Tetragonal Ag3Co3Sn2 from first principles

This crystal was derived from Ag3Cu3Sn2 (Pm; itself made from Ag3Sn by substitution) by replacing Cu by Co.

PBEsol: plane-wave DFT, gave the structure
SevenNet-0: machine-learned potential, relaxed for itself
r2SCAN: meta-GGA DFT, at the PBEsol geometry

Computing times, on virtual CPUs of a shared Intel Xeon (Granite Rapids) server
Method | k-points | One run
PBEsol | 7×8×6 | 2 min on 6 CPUs
r2SCAN | 7×8×6 | 7.2 min on 2 CPUs
SevenNet-0 | n/a | under 1 s on 1 CPU
One run is the wall time to compute the 8-atom cell from scratch, at fixed geometry with those k-points, plus any analysis of its bands, orbitals and charges, which differs between methods.

The cell's proportions changed by 53% as it relaxed. The density of states is a broadened average over interpolated bands, and can be 20% or more from the value at the Fermi level itself. The spins were started parallel, and another order may lie lower.

The crystal is tetragonal (P4mm). Its primitive cell in fractional coordinates:
a, b, c = 4.02, 4.02, 7.603 Å; α, β, γ = 90°, 90°, 90°
Co 0.25 0 0.4448
Co 0.75 0 0.2675
Co 0.25 0.5 0.2675
Ag 0.75 0.5 0.02
Ag 0.75 0 0.7413
Ag 0.25 0.5 0.7413
Sn 0.25 0 0.0414
Sn 0.75 0.5 0.4762

Property | PBEsol | SevenNet-0 | r2SCAN
Formation energy (eV/atom) | 0.118 | 0.090 | n/a
Spin moment per atom (μB) | 0.46 | n/a | 0.60
Volume per atom (Å³) | 15.36 | 16.35 | n/a
Bulk modulus (GPa) | n/a | 92 | n/a
Density of states at E_F (states/eV per atom) | 1.16 | n/a | 0.62

It has no band gap in PBEsol, and the states at the Fermi level are mainly Co d.

At 0 K, SevenNet-0 finds it unstable, with imaginary vibration in a supercell of 32 atoms (down to 38i cm⁻¹). In PBEsol it is unstable against its elements.